Relaxed structures: GaIn3N4

In GaIn3N4, one Ga atom in 4 was replaced by Mg, Zn or Cd. All runs used one cell of 32 atoms, in which the atoms and the lattice relaxed.

Mg substituting for Ga in GaIn3N4 (P-43m), 1 in 4, relaxed in PBE (Quantum ESPRESSO):
{"group": "I-43m", "cell": {"a": 9.857}, "sites": [["Ga", "6b", 0, 0, 0.5], ["In", "24g", 0.0011, 0.2505, 0.7495], ["Mg", "2a", 0, 0, 0], ["N", "8c", 0.1239, 0.1239, 0.8761], ["N", "24g", 0.1168, 0.1168, 0.3823]]}

Zn substituting for Ga in GaIn3N4 (P-43m), 1 in 4, relaxed in PBE (Quantum ESPRESSO):
{"group": "I-43m", "cell": {"a": 9.844}, "sites": [["Ga", "6b", 0, 0, 0.5], ["In", "24g", 0.0005, 0.25, 0.75], ["N", "8c", 0.1218, 0.1218, 0.8782], ["N", "24g", 0.1171, 0.1171, 0.3824], ["Zn", "2a", 0, 0, 0]]}

Cd substituting for Ga in GaIn3N4 (P-43m), 1 in 4, relaxed in PBE (Quantum ESPRESSO):
{"group": "I-43m", "cell": {"a": 9.903}, "sites": [["Cd", "2a", 0, 0, 0], ["Ga", "6b", 0, 0, 0.5], ["In", "24g", 0.0001, 0.2525, 0.2525], ["N", "8c", 0.1321, 0.1321, 0.8679], ["N", "24g", 0.1159, 0.1159, 0.382]]}
